Relaxed structures: Ti3NbC2N2

In Ti3NbC2N2, every Nb atom was replaced by V, Mo or Hf. Each began in the structure of Ti3NbC2N2, and the atoms and the lattice relaxed within its symmetry.

Ti3NbC2N2 (Cmmm), relaxed in AM05 (VASP):
{"group": "Cmmm", "cell": {"a": 6.082, "b": 8.593, "c": 3.042}, "sites": [["C", "4h", 0.2433, 0.5, 0.5], ["N", "4i", 0, 0.2537, 0], ["Nb", "2a", 0, 0, 0], ["Ti", "2b", 0, 0.5, 0], ["Ti", "4f", 0.25, 0.25, 0.5]]}

Ti3NbC2N2 (Cmmm), relaxed in r2SCAN+SOC (our DFT code):
{"group": "Cmmm", "cell": {"a": 6.118, "b": 8.638, "c": 3.06}, "sites": [["C", "4h", 0.2448, 0.5, 0.5], ["N", "4i", 0, 0.2528, 0], ["Nb", "2a", 0, 0, 0], ["Ti", "2b", 0, 0.5, 0], ["Ti", "4f", 0.25, 0.25, 0.5]]}

Ti3NbC2N2 (Cmmm), relaxed in r2SCAN-L (VASP):
{"group": "Cmmm", "cell": {"a": 6.128, "b": 8.651, "c": 3.064}, "sites": [["C", "4h", 0.2447, 0.5, 0.5], ["N", "4i", 0, 0.2529, 0], ["Nb", "2a", 0, 0, 0], ["Ti", "2b", 0, 0.5, 0], ["Ti", "4f", 0.25, 0.25, 0.5]]}

Ti3VC2N2 (Cmmm), relaxed in PBEsol (our DFT code):
{"group": "Cmmm", "cell": {"a": 5.933, "b": 8.446, "c": 2.966}, "sites": [["C", "4h", 0.2444, 0, 0.5], ["N", "4i", 0, 0.2491, 0], ["Ti", "2b", 0, 0.5, 0], ["Ti", "4f", 0.25, 0.25, 0.5], ["V", "2a", 0, 0, 0]]}

Ti3VC2N2 (Cmmm), relaxed in AM05 (VASP):
{"group": "Cmmm", "cell": {"a": 5.935, "b": 8.447, "c": 2.966}, "sites": [["C", "4h", 0.2445, 0, 0.5], ["N", "4i", 0, 0.2491, 0], ["Ti", "2b", 0, 0.5, 0], ["Ti", "4f", 0.25, 0.25, 0.5], ["V", "2a", 0, 0, 0]]}

Ti3VC2N2 (Cmmm), relaxed in r2SCAN+SOC (our DFT code):
{"group": "Cmmm", "cell": {"a": 5.971, "b": 8.512, "c": 2.986}, "sites": [["C", "4h", 0.2445, 0, 0.5], ["N", "4i", 0, 0.2496, 0], ["Ti", "2b", 0, 0.5, 0], ["Ti", "4f", 0.25, 0.25, 0.5], ["V", "2a", 0, 0, 0]]}

Ti3VC2N2 (Cmmm), relaxed in r2SCAN-L (VASP):
{"group": "Cmmm", "cell": {"a": 5.984, "b": 8.527, "c": 2.992}, "sites": [["C", "4h", 0.2448, 0, 0.5], ["N", "4i", 0, 0.2496, 0], ["Ti", "2b", 0, 0.5, 0], ["Ti", "4f", 0.25, 0.25, 0.5], ["V", "2a", 0, 0, 0]]}

Ti3MoC2N2 (Cmmm), relaxed in PBEsol (our DFT code):
{"group": "Cmmm", "cell": {"a": 6.011, "b": 8.533, "c": 3.008}, "sites": [["C", "4h", 0.247, 0.5, 0.5], ["Mo", "2a", 0, 0, 0], ["N", "4i", 0, 0.2536, 0], ["Ti", "2b", 0, 0.5, 0], ["Ti", "4f", 0.25, 0.25, 0.5]]}

Ti3MoC2N2 (Cmmm), relaxed in AM05 (VASP):
{"group": "Cmmm", "cell": {"a": 6.008, "b": 8.528, "c": 3.007}, "sites": [["C", "4h", 0.2477, 0.5, 0.5], ["Mo", "2a", 0, 0, 0], ["N", "4i", 0, 0.2532, 0], ["Ti", "2b", 0, 0.5, 0], ["Ti", "4f", 0.25, 0.25, 0.5]]}

Ti3MoC2N2 (Cmmm), relaxed in r2SCAN+SOC (our DFT code):
{"group": "Cmmm", "cell": {"a": 6.051, "b": 8.603, "c": 3.026}, "sites": [["C", "4h", 0.2471, 0.5, 0.5], ["Mo", "2a", 0, 0, 0], ["N", "4i", 0, 0.2542, 0], ["Ti", "2b", 0, 0.5, 0], ["Ti", "4f", 0.25, 0.25, 0.5]]}

Ti3MoC2N2 (Cmmm), relaxed in r2SCAN-L (VASP):
{"group": "Cmmm", "cell": {"a": 6.064, "b": 8.621, "c": 3.033}, "sites": [["C", "4h", 0.2467, 0.5, 0.5], ["Mo", "2a", 0, 0, 0], ["N", "4i", 0, 0.2544, 0], ["Ti", "2b", 0, 0.5, 0], ["Ti", "4f", 0.25, 0.25, 0.5]]}

Ti3HfC2N2 (Cmmm), relaxed in PBEsol (our DFT code):
{"group": "Cmmm", "cell": {"a": 6.147, "b": 8.62, "c": 3.077}, "sites": [["C", "4h", 0.2402, 0.5, 0.5], ["Hf", "2a", 0, 0, 0], ["N", "4i", 0, 0.2541, 0], ["Ti", "2b", 0, 0.5, 0], ["Ti", "4f", 0.25, 0.25, 0.5]]}

Ti3HfC2N2 (Cmmm), relaxed in AM05 (VASP):
{"group": "Cmmm", "cell": {"a": 6.146, "b": 8.612, "c": 3.076}, "sites": [["C", "4h", 0.2404, 0.5, 0.5], ["Hf", "2a", 0, 0, 0], ["N", "4i", 0, 0.2536, 0], ["Ti", "2b", 0, 0.5, 0], ["Ti", "4f", 0.25, 0.25, 0.5]]}

Ti3HfC2N2 (Cmmm), relaxed in r2SCAN+SOC (our DFT code):
{"group": "Cmmm", "cell": {"a": 6.19, "b": 8.672, "c": 3.098}, "sites": [["C", "4h", 0.241, 0.5, 0.5], ["Hf", "2a", 0, 0, 0], ["N", "4i", 0, 0.2537, 0], ["Ti", "2b", 0, 0.5, 0], ["Ti", "4f", 0.25, 0.25, 0.5]]}

Ti3HfC2N2 (Cmmm), relaxed in r2SCAN-L (VASP):
{"group": "Cmmm", "cell": {"a": 6.201, "b": 8.681, "c": 3.104}, "sites": [["C", "4h", 0.2408, 0.5, 0.5], ["Hf", "2a", 0, 0, 0], ["N", "4i", 0, 0.2535, 0], ["Ti", "2b", 0, 0.5, 0], ["Ti", "4f", 0.25, 0.25, 0.5]]}

Ti3HfC2N2 (Cmmm), held on the lattice of Ti3NbC2N2, relaxed in r2SCAN (our DFT code):
{"group": "Cmmm", "cell": {"a": 6.118, "b": 8.639, "c": 3.06}, "sites": [["C", "4h", 0.2403, 0.5, 0.5], ["Hf", "2a", 0, 0, 0], ["N", "4i", 0, 0.2538, 0], ["Ti", "2b", 0, 0.5, 0], ["Ti", "4f", 0.25, 0.25, 0.5]]}

Ti3HfC2N2 (Cmmm), held on the lattice of Ti3NbC2N2, relaxed in PBEsol (our DFT code):
{"group": "Cmmm", "cell": {"a": 6.075, "b": 8.577, "c": 3.039}, "sites": [["C", "4h", 0.2396, 0.5, 0.5], ["Hf", "2a", 0, 0, 0], ["N", "4i", 0, 0.2542, 0], ["Ti", "2b", 0, 0.5, 0], ["Ti", "4f", 0.25, 0.25, 0.5]]}

Ti3HfC2N2 (Cmmm), held on the lattice of Ti3NbC2N2, relaxed in AM05 (VASP):
{"group": "Cmmm", "cell": {"a": 6.082, "b": 8.594, "c": 3.041}, "sites": [["C", "4h", 0.2398, 0.5, 0.5], ["Hf", "2a", 0, 0, 0], ["N", "4i", 0, 0.2536, 0], ["Ti", "2b", 0, 0.5, 0], ["Ti", "4f", 0.25, 0.25, 0.5]]}

Ti3HfC2N2 (Cmmm), held on the lattice of Ti3NbC2N2, relaxed in r2SCAN+SOC (our DFT code):
{"group": "Cmmm", "cell": {"a": 6.118, "b": 8.638, "c": 3.06}, "sites": [["C", "4h", 0.2405, 0.5, 0.5], ["Hf", "2a", 0, 0, 0], ["N", "4i", 0, 0.2537, 0], ["Ti", "2b", 0, 0.5, 0], ["Ti", "4f", 0.25, 0.25, 0.5]]}

Ti3HfC2N2 (Cmmm), held on the lattice of Ti3NbC2N2, relaxed in r2SCAN-L (VASP):
{"group": "Cmmm", "cell": {"a": 6.128, "b": 8.651, "c": 3.065}, "sites": [["C", "4h", 0.2402, 0.5, 0.5], ["Hf", "2a", 0, 0, 0], ["N", "4i", 0, 0.2535, 0], ["Ti", "2b", 0, 0.5, 0], ["Ti", "4f", 0.25, 0.25, 0.5]]}
